Monoclinic ZrCrNi4Te6 from first principles

This crystal was derived from TiNi2Te3 (P21/m) by replacing 50% of the Ti by Zr in an ordered pattern, then replacing Ti by Cr.

r2SCAN+rVV10: meta-GGA DFT (VASP), gave the structure
rev-vdW-DF2: plane-wave DFT (VASP), relaxed for itself

Computing times, on virtual CPUs of a shared Intel Xeon server
Method | k-points | One run
r2SCAN+rVV10 (VASP) | 4×8×3 | not given
rev-vdW-DF2 (VASP) | 4×8×3 | not given
HSE06 (VASP) | 2×4×2 | not given
PBEsol+DMFT (w2dynamics) | 10×6×4 | 25 min on 16 CPUs
One run is the wall time to compute the 12-atom cell from scratch, at fixed geometry with those k-points, plus any analysis of its bands, orbitals and charges, which differs between methods. DMFT's k-points and times are for primitive cells, which can have fewer atoms, and one run covers its bands and all the iterations of its loop.

r2SCAN+rVV10 tends to overstate a metal's moments. The density of states is a broadened average over interpolated bands, and can be 20% or more from the value at the Fermi level itself. The spins were started parallel, and another order may lie lower.

Property | Method and value
Formation energy (eV/atom) | rev-vdW-DF2 gives −0.339
Spin moment per atom (μB) | rev-vdW-DF2 gives 0.07
Volume per atom (Å³) | rev-vdW-DF2 gives 22.56
Density of states within 0.4 eV of E_F (states/eV per atom) | rev-vdW-DF2 gives 0.76

Dynamical mean-field theory (PBEsol+DMFT in w2dynamics; U = 4.5 eV and J = 0.7 eV on Cr d; U = 8.5 eV and J = 0.93 eV on Ni d; a static U of 2 eV on Te p) describes the paramagnet at 600 K. Such results depend on U and J, and some true Mott insulators stay metals. The paramagnet is a metal whose carriers scatter off the localised d electrons of Cr, so no mass enhancement is given. It has unscreened d moments of up to 2.8 μB.

data_ZrCrNi4Te6
_symmetry_space_group_name_H-M 'Pm'
_symmetry_Int_Tables_number 6
_cell_length_a 7.456
_cell_length_b 3.827
_cell_length_c 10.142
_cell_angle_alpha 90
_cell_angle_beta 105.98
_cell_angle_gamma 90
loop_
_atom_site_label
_atom_site_fract_x
_atom_site_fract_y
_atom_site_fract_z
Zr1 0.2094 0.5 0.7015
Cr1 0.7912 0 0.2987
Ni1 0.0384 0.5 0.4257
Ni2 0.9558 0 0.5676
Ni3 0.5911 0.5 0.0925
Ni4 0.4126 0 0.9138
Te1 0.5915 0.5 0.8446
Te2 0.4263 0 0.1655
Te3 0.7308 0.5 0.4942
Te4 0.2671 0 0.4879
Te5 0.9405 0.5 0.1702
Te6 0.0455 0 0.8377